Relaxed structures: Mo4Ru5Al

Shear strain was applied to Mo4Ru5Al between [100] and [001]. The strain is the decrease of the right angle between them, in hundredths of a radian. Only the atoms relaxed in the strained cells.

Mo4Ru5Al (P4/mmm), +0.75% shear strain between [100] and [001], relaxed in r2SCAN (VASP):
{"group": "P2/m", "cell": {"a": 2.826, "b": 2.826, "c": 17.991, "beta": 90.43}, "sites": [["Al", "1c", 0, 0, 0.5], ["Mo", "2m", 0.0001, 0, 0.8966], ["Mo", "2m", 0.0022, 0, 0.6881], ["Ru", "1e", 0.5, 0.5, 0], ["Ru", "2n", 0.4992, 0.5, 0.2072], ["Ru", "2n", 0.4995, 0.5, 0.41]]}

Mo4Ru5Al (P4/mmm), +0.75% shear strain between [100] and [001], relaxed in PBEsol (VASP):
{"group": "P2/m", "cell": {"a": 2.798, "b": 2.798, "c": 18.053, "beta": 90.43}, "sites": [["Al", "1c", 0, 0, 0.5], ["Mo", "2m", 0, 0, 0.103], ["Mo", "2m", 0.0017, 0, 0.6892], ["Ru", "1e", 0.5, 0.5, 0], ["Ru", "2n", 0.4999, 0.5, 0.4089], ["Ru", "2n", 0.4999, 0.5, 0.206]]}

Mo4Ru5Al (P4/mmm), +1.5% shear strain between [100] and [001], relaxed in r2SCAN (VASP):
{"group": "P2/m", "cell": {"a": 2.826, "b": 2.826, "c": 17.991, "beta": 90.86}, "sites": [["Al", "1c", 0, 0, 0.5], ["Mo", "2m", 0.0002, 0, 0.8966], ["Mo", "2m", 0.0043, 0, 0.688], ["Ru", "1e", 0.5, 0.5, 0], ["Ru", "2n", 0.4985, 0.5, 0.2072], ["Ru", "2n", 0.499, 0.5, 0.4101]]}

Mo4Ru5Al (P4/mmm), +1.5% shear strain between [100] and [001], relaxed in PBEsol (VASP):
{"group": "P2/m", "cell": {"a": 2.798, "b": 2.798, "c": 18.053, "beta": 90.86}, "sites": [["Al", "1c", 0, 0, 0.5], ["Mo", "2m", 0.0001, 0, 0.103], ["Mo", "2m", 0.0035, 0, 0.6891], ["Ru", "1e", 0.5, 0.5, 0], ["Ru", "2n", 0.4997, 0.5, 0.4089], ["Ru", "2n", 0.4999, 0.5, 0.206]]}

Mo4Ru5Al (P4/mmm), +2.25% shear strain between [100] and [001], relaxed in r2SCAN (VASP):
{"group": "P2/m", "cell": {"a": 2.826, "b": 2.826, "c": 17.992, "beta": 91.29}, "sites": [["Al", "1c", 0, 0, 0.5], ["Mo", "2m", 0.0003, 0, 0.8966], ["Mo", "2m", 0.0065, 0, 0.688], ["Ru", "1e", 0.5, 0.5, 0], ["Ru", "2n", 0.4978, 0.5, 0.2071], ["Ru", "2n", 0.4985, 0.5, 0.4101]]}

Mo4Ru5Al (P4/mmm), +2.25% shear strain between [100] and [001], relaxed in PBEsol (VASP):
{"group": "P2/m", "cell": {"a": 2.798, "b": 2.798, "c": 18.054, "beta": 91.29}, "sites": [["Al", "1c", 0, 0, 0.5], ["Mo", "2m", 0.0001, 0, 0.103], ["Mo", "2m", 0.0052, 0, 0.6891], ["Ru", "1e", 0.5, 0.5, 0], ["Ru", "2n", 0.4995, 0.5, 0.4089], ["Ru", "2n", 0.4999, 0.5, 0.206]]}
